Sc6AsP2S3 (C2/m)

This crystal was derived from Sc2AsS (R-3m) by replacing 66.7% of the As by P in an ordered pattern.

We optimised the atoms and lattice with plane-wave r2SCAN in our DFT code, keeping the symmetry. For comparison we relaxed it with the hybrid HSE06 (our DFT code) and PBEsol (our DFT code).

Computing times, on virtual CPUs of a shared AMD EPYC server
Method | k-points | One run
r2SCAN (our DFT code) | 5×6×6 | 75 s on 1 CPU
PBEsol (our DFT code) | 5×6×6 | 65 s on 1 CPU
TPSS (VASP) | 5×6×6 | not given
r2SCAN-L (VASP) | 5×6×6 | not given
HSE06 (our DFT code) | 5×6×6 | 72 s on 6 CPUs
One run is the wall time to compute the 12-atom cell from scratch, at fixed geometry with those k-points, plus any analysis of its bands, orbitals and charges, which differs between methods.

The formation energy's elemental references include orthorhombic P and the S8 molecule. HSE06 tends to make a metal's bands too wide and its moments too large, so a GGA is often nearer to measurement. The density of states is a broadened average over interpolated bands, and can be 20% or more from the value at the Fermi level itself.

The crystal is monoclinic (C2/m). Its primitive cell in fractional coordinates:
a, b, c = 6.496, 6.485, 6.484 Å; α, β, γ = 120°, 109.44°, 80.42°
S 0.5 0.331 0.1655
S 0.5 0.669 0.8345
S 0.5 0 0.5
Sc 0.244 0 0.741
Sc 0.2431 0.3407 0.4218
Sc 0.2431 0.6593 0.0812
Sc 0.7569 0.6593 0.5782
Sc 0.756 0 0.259
Sc 0.7569 0.3407 0.9188
As 0 0 0
P 0 0.3334 0.6667
P 0 0.6666 0.3333

Property | Method and value
Formation energy (eV/atom) | r2SCAN gives −1.962, HSE06 gives −1.904, PBEsol gives −1.807
Volume per atom (Å³) | r2SCAN gives 18.59, HSE06 gives 18.40, PBEsol gives 17.90
Bulk modulus (GPa) | PBEsol gives 102
Density of states within 0.4 eV of E_F (states/eV per atom) | r2SCAN gives 0.38, HSE06 gives 0.32, PBEsol gives 0.37
Shear modulus (GPa) | PBEsol gives 66
Debye temperature from elasticity (K) | PBEsol gives 519

It has no band gap in r2SCAN, and the states at the Fermi level are mainly Sc d. It has none in HSE06 either.

At 0 K, r2SCAN finds no imaginary vibration at the zone centre.